Computed properties of BeZn4SeTe4 (Imm2)

This crystal was modelled from MgZn4SeTe4 (Imm2; itself made from ZnTe by substitution) by replacing Mg by Be.

How was it computed?
The geometry is from r2SCAN (our DFT code, 500 eV cutoff) under symmetry constraints. Single-point runs followed with the hybrid HSE06 (VASP) and LDA+U+SOC (VASP; U = 5 eV on Zn d). Values from PBEsol (our DFT code) follow a separate relaxation.

Computing times, on virtual CPUs of a shared AMD EPYC server
Method | k-points | One run
r2SCAN (our DFT code) | 5×5×5 | 1.8 min on 1 CPU
PBEsol (our DFT code) | 5×5×5 | 76 s on 1 CPU
LDA+U+SOC (VASP) | 5×5×5 | not given
TASK (VASP) | 5×5×5 | not given
HSE06 (VASP) | 3×3×3 | not given
DD-RSH-CAM (our DFT code) | 3×3×3 | 92 s on 2 CPUs
One run is the wall time to compute the 10-atom cell from scratch, at fixed geometry with those k-points, plus any analysis of its bands, orbitals and charges, which differs between methods. One run of DD-RSH-CAM (our DFT code) leaves out the run for its permittivity.

Where are the atoms?
The crystal is orthorhombic, Imm2 (No. 44), with a = 4.200 Å, b = 4.200 Å, c = 29.664 Å. Its sites are Be 2a (0, 0, 0.7032); Zn 2a (0, 0, 0.1044), 2a (0, 0, 0.3016), 2a (0, 0, 0.8925), 2a (0, 0, 0.4983); Se 2b (0, 1/2, 0.3470); Te 2b (0, 1/2, 0.1578), 2b (1/2, 0, 0.2484), 2b (1/2, 0, 0.4454), 2b (1/2, 0, 0.0514). Be has 4 Te at 2.49 Å.

What does the calculation predict?
Band gap (eV): r2SCAN gives 1.90, HSE06 gives 2.36, PBEsol gives 1.37, LDA+U+SOC gives 1.13
Formation energy (eV/atom): r2SCAN gives −0.578, PBEsol gives −0.422
Volume per atom (Å³): r2SCAN gives 26.17, PBEsol gives 25.56
Mean static permittivity: r2SCAN gives 10.0, PBEsol gives 10.8
Bulk modulus (GPa): PBEsol gives 55
Harmonic-mean electron mass (m_e): r2SCAN gives 0.158, PBEsol gives 0.124
Harmonic-mean hole mass (m_e): r2SCAN gives 0.27, PBEsol gives 0.24

In r2SCAN the gap is direct; the valence edge is mainly Te p; the conduction edge is mainly Zn s and Te s.

What is known of its stability?
At 0 K, r2SCAN finds no imaginary vibration at the zone centre.